Relaxed structures: BaZrO3

Shear strain was applied to BaZrO3 between [110] and [001]. The strain is the decrease of the right angle between them, in hundredths of a radian. Only the atoms relaxed in the strained cells.

BaZrO3 (I4/mcm), +1.5% shear strain between [110] and [001], relaxed in r2SCAN (our DFT code):
{"group": "C2/m", "cell": {"a": 8.408, "b": 8.408, "c": 5.902, "beta": 134.56}, "sites": [["Ba", "4i", 0.2497, 0.5, 0.4998], ["O", "4g", 0, 0.2397, 0], ["O", "4h", 0, 0.2455, 0.5], ["O", "4i", 0.235, 0.5, 0.9908], ["Zr", "4e", 0.25, 0.25, 0]]}

BaZrO3 (I4/mcm), +1.5% shear strain between [110] and [001], relaxed in r2SCAN+D3(BJ)-ATM (our DFT code):
{"group": "C2/m", "cell": {"a": 8.391, "b": 8.39, "c": 5.89, "beta": 134.55}, "sites": [["Ba", "4i", 0.2497, 0.5, 0.4998], ["O", "4g", 0, 0.2399, 0], ["O", "4h", 0, 0.2445, 0.5], ["O", "4i", 0.2343, 0.5, 0.9888], ["Zr", "4e", 0.25, 0.25, 0]]}

BaZrO3 (I4/mcm), +1.5% shear strain between [110] and [001], relaxed in LDA (SIESTA):
{"group": "C2/m", "cell": {"a": 8.295, "b": 8.295, "c": 5.832, "beta": 134.46}, "sites": [["Ba", "4i", 0.2498, 0.5, 0.5], ["O", "4g", 0, 0.2321, 0], ["O", "4h", 0, 0.2397, 0.5], ["O", "4i", 0.2219, 0.5, 0.9794], ["Zr", "4e", 0.25, 0.25, 0]]}

BaZrO3 (I4/mcm), +3% shear strain between [110] and [001], relaxed in r2SCAN (our DFT code):
{"group": "C2/m", "cell": {"a": 8.409, "b": 8.408, "c": 5.858, "beta": 134.13}, "sites": [["Ba", "4i", 0.2494, 0.5, 0.4995], ["O", "4g", 0, 0.2396, 0], ["O", "4h", 0, 0.2411, 0.5], ["O", "4i", 0.2304, 0.5, 0.9818], ["Zr", "4e", 0.25, 0.25, 0]]}

BaZrO3 (I4/mcm), +3% shear strain between [110] and [001], relaxed in r2SCAN+D3(BJ)-ATM (our DFT code):
{"group": "C2/m", "cell": {"a": 8.391, "b": 8.39, "c": 5.846, "beta": 134.12}, "sites": [["Ba", "4i", 0.2494, 0.5, 0.4995], ["O", "4g", 0, 0.2396, 0], ["O", "4h", 0, 0.2407, 0.5], ["O", "4i", 0.23, 0.5, 0.981], ["Zr", "4e", 0.25, 0.25, 0]]}

BaZrO3 (I4/mcm), +4.5% shear strain between [110] and [001], relaxed in r2SCAN (our DFT code):
{"group": "C2/m", "cell": {"a": 8.41, "b": 8.408, "c": 5.813, "beta": 133.7}, "sites": [["Ba", "4i", 0.2489, 0.5, 0.499], ["O", "4g", 0, 0.2391, 0], ["O", "4h", 0, 0.2398, 0.5], ["O", "4i", 0.2285, 0.5, 0.979], ["Zr", "4e", 0.25, 0.25, 0]]}

BaZrO3 (I4/mcm), +4.5% shear strain between [110] and [001], relaxed in r2SCAN+D3(BJ)-ATM (our DFT code):
{"group": "C2/m", "cell": {"a": 8.392, "b": 8.39, "c": 5.801, "beta": 133.69}, "sites": [["Ba", "4i", 0.249, 0.5, 0.499], ["O", "4g", 0, 0.2389, 0], ["O", "4h", 0, 0.2394, 0.5], ["O", "4i", 0.2279, 0.5, 0.9784], ["Zr", "4e", 0.25, 0.25, 0]]}
